Relaxed structures: GdScO3

A uniaxial stress strained GdScO3 along [001]. Positive strain is tensile. The atoms and the rest of the lattice relaxed, so that the only stress is the imposed one.

GdScO3 (Pnma), -1% uniaxial strain along [001], spin-polarized, relaxed in PBEsol:
{"group": "Pnma", "cell": {"a": 5.732, "b": 7.927, "c": 5.392}, "sites": [["Gd", "4c", 0.0628, 0.25, 0.4796], ["O", "4c", 0.0506, 0.75, 0.1229], ["O", "8d", 0.1957, 0.5651, 0.6922], ["Sc", "4a", 0, 0, 0]]}

GdScO3 (Pnma), -1% uniaxial strain along [001], spin-polarized, relaxed in r2SCAN:
{"group": "Pnma", "cell": {"a": 5.765, "b": 7.971, "c": 5.424}, "sites": [["Gd", "4c", 0.0624, 0.25, 0.4804], ["O", "4c", 0.0499, 0.75, 0.1216], ["O", "8d", 0.1955, 0.5641, 0.6919], ["Sc", "4a", 0, 0, 0]]}

GdScO3 (Pnma), -1% uniaxial strain along [001], spin-polarized, relaxed in HSE06:
{"group": "Pnma", "cell": {"a": 5.752, "b": 7.98, "c": 5.422}, "sites": [["Gd", "4c", 0.0612, 0.25, 0.4801], ["O", "4c", 0.0504, 0.75, 0.1214], ["O", "8d", 0.1964, 0.5645, 0.6934], ["Sc", "4a", 0, 0, 0]]}

GdScO3 (Pnma), -2% uniaxial strain along [001], spin-polarized, relaxed in PBEsol:
{"group": "Pnma", "cell": {"a": 5.749, "b": 7.956, "c": 5.337}, "sites": [["Gd", "4c", 0.0647, 0.25, 0.4782], ["O", "4c", 0.0501, 0.75, 0.1221], ["O", "8d", 0.1955, 0.5653, 0.6907], ["Sc", "4a", 0, 0, 0]]}

GdScO3 (Pnma), -2% uniaxial strain along [001], spin-polarized, relaxed in r2SCAN:
{"group": "Pnma", "cell": {"a": 5.781, "b": 8.0, "c": 5.37}, "sites": [["Gd", "4c", 0.0642, 0.25, 0.4789], ["O", "4c", 0.0495, 0.75, 0.1209], ["O", "8d", 0.1953, 0.5644, 0.6905], ["Sc", "4a", 0, 0, 0]]}

GdScO3 (Pnma), -2% uniaxial strain along [001], spin-polarized, relaxed in HSE06:
{"group": "Pnma", "cell": {"a": 5.767, "b": 8.009, "c": 5.368}, "sites": [["Gd", "4c", 0.0629, 0.25, 0.4786], ["O", "4c", 0.05, 0.75, 0.1207], ["O", "8d", 0.1963, 0.5648, 0.6921], ["Sc", "4a", 0, 0, 0]]}

GdScO3 (Pnma), -3% uniaxial strain along [001], spin-polarized, relaxed in PBEsol:
{"group": "Pnma", "cell": {"a": 5.765, "b": 7.986, "c": 5.283}, "sites": [["Gd", "4c", 0.0666, 0.25, 0.4767], ["O", "4c", 0.0496, 0.75, 0.1211], ["O", "8d", 0.1952, 0.5655, 0.689], ["Sc", "4a", 0, 0, 0]]}

GdScO3 (Pnma), -3% uniaxial strain along [001], spin-polarized, relaxed in r2SCAN:
{"group": "Pnma", "cell": {"a": 5.797, "b": 8.03, "c": 5.315}, "sites": [["Gd", "4c", 0.066, 0.25, 0.4774], ["O", "4c", 0.049, 0.75, 0.1199], ["O", "8d", 0.1951, 0.5646, 0.6889], ["Sc", "4a", 0, 0, 0]]}

GdScO3 (Pnma), -3% uniaxial strain along [001], spin-polarized, relaxed in HISS:
{"group": "Pnma", "cell": {"a": 5.775, "b": 8.011, "c": 5.305}, "sites": [["Gd", "4c", 0.0651, 0.25, 0.4773], ["O", "4c", 0.0492, 0.75, 0.119], ["O", "8d", 0.1961, 0.5645, 0.6904], ["Sc", "4a", 0, 0, 0]]}

GdScO3 (Pnma), -3% uniaxial strain along [001], spin-polarized, relaxed in HSE06:
{"group": "Pnma", "cell": {"a": 5.783, "b": 8.041, "c": 5.313}, "sites": [["Gd", "4c", 0.0647, 0.25, 0.477], ["O", "4c", 0.0495, 0.75, 0.1198], ["O", "8d", 0.1962, 0.565, 0.6907], ["Sc", "4a", 0, 0, 0]]}

GdScO3 (Pnma), -3% uniaxial strain along [001], other dimensions held, spin-polarized, relaxed in PBEsol:
{"group": "Pnma", "cell": {"a": 5.716, "b": 7.9, "c": 5.283}, "sites": [["Gd", "4c", 0.0663, 0.25, 0.4781], ["O", "4c", 0.0487, 0.75, 0.1208], ["O", "8d", 0.1944, 0.5645, 0.6884], ["Sc", "4a", 0, 0, 0]]}

GdScO3 (Pnma), -3% uniaxial strain along [001], other dimensions held, spin-polarized, relaxed in r2SCAN:
{"group": "Pnma", "cell": {"a": 5.749, "b": 7.945, "c": 5.315}, "sites": [["Gd", "4c", 0.0657, 0.25, 0.4787], ["O", "4c", 0.0481, 0.75, 0.1196], ["O", "8d", 0.1944, 0.5637, 0.6884], ["Sc", "4a", 0, 0, 0]]}

GdScO3 (Pnma), -3% uniaxial strain along [001], other dimensions held, spin-polarized, relaxed in HSE06:
{"group": "Pnma", "cell": {"a": 5.737, "b": 7.952, "c": 5.313}, "sites": [["Gd", "4c", 0.0645, 0.25, 0.4785], ["O", "4c", 0.0487, 0.75, 0.1194], ["O", "8d", 0.1954, 0.564, 0.69], ["Sc", "4a", 0, 0, 0]]}
